Crystal record: KMg4As3 (P4/mmm)

This crystal was modelled from KBe4As3 (P4/mmm) by replacing Be by Mg.

How was it computed?
The geometry is from r2SCAN (VASP, 500 eV cutoff) under symmetry constraints. Single-point runs followed with G0W0@HSE06 (VASP). Values from PBEsol (Quantum ESPRESSO) and the machine-learned potential PET-OMat-S follow a separate relaxation.

Computing times, on virtual CPUs of a shared AMD EPYC server
Method | k-points | One run
r2SCAN (VASP) | 11×11×4 | not given
r2SCAN (GPAW) | 11×11×4 | 21 min on 8 CPUs
PBEsol (Quantum ESPRESSO) | 11×11×4 | not given
HSE06 (VASP) | 6×6×2 | not given
G0W0@HSE06 (VASP) | 4×4×2 | not given
PET-OMat-S | n/a | 1.1 s on 1 CPU
One run is the wall time to compute the 8-atom cell from scratch, at fixed geometry with those k-points, plus any analysis of its bands, orbitals and charges, which differs between methods.

The G0W0@HSE06 k-mesh misses a band edge, which was reached by a step of 0.11 eV along the r2SCAN bands.

Where are the atoms?
The crystal is tetragonal (P4/mmm). Its primitive cell in fractional coordinates:
a, b, c = 4.43, 4.43, 10.362 Å; α, β, γ = 90°, 90°, 90°
Mg 0 0.5 0.3373
Mg 0 0.5 0.6627
Mg 0.5 0 0.3373
Mg 0.5 0 0.6627
K 0 0 0
As 0 0 0.5
As 0.5 0.5 0.2059
As 0.5 0.5 0.7941

What does the calculation predict?
Property | Method and value
Band gap (eV) | r2SCAN gives 1.38, G0W0@HSE06 gives 2.05, PBEsol gives 0.88
Formation energy (eV/atom) | r2SCAN gives −0.796, PBEsol gives −0.619, PET-OMat-S gives −0.633
Volume per atom (Å³) | r2SCAN gives 25.42, PBEsol gives 24.95, PET-OMat-S gives 25.99
Bulk modulus (GPa) | PET-OMat-S gives 26
Harmonic-mean electron mass (m_e) | r2SCAN gives 0.400
Harmonic-mean hole mass (m_e) | r2SCAN gives 0.65

In r2SCAN the gap is indirect; the valence edge is mainly As p; the conduction edge is mainly Mg p and As s.

What is known of its stability?
At 0 K, PET-OMat-S finds no imaginary vibration in a supercell of 32 atoms.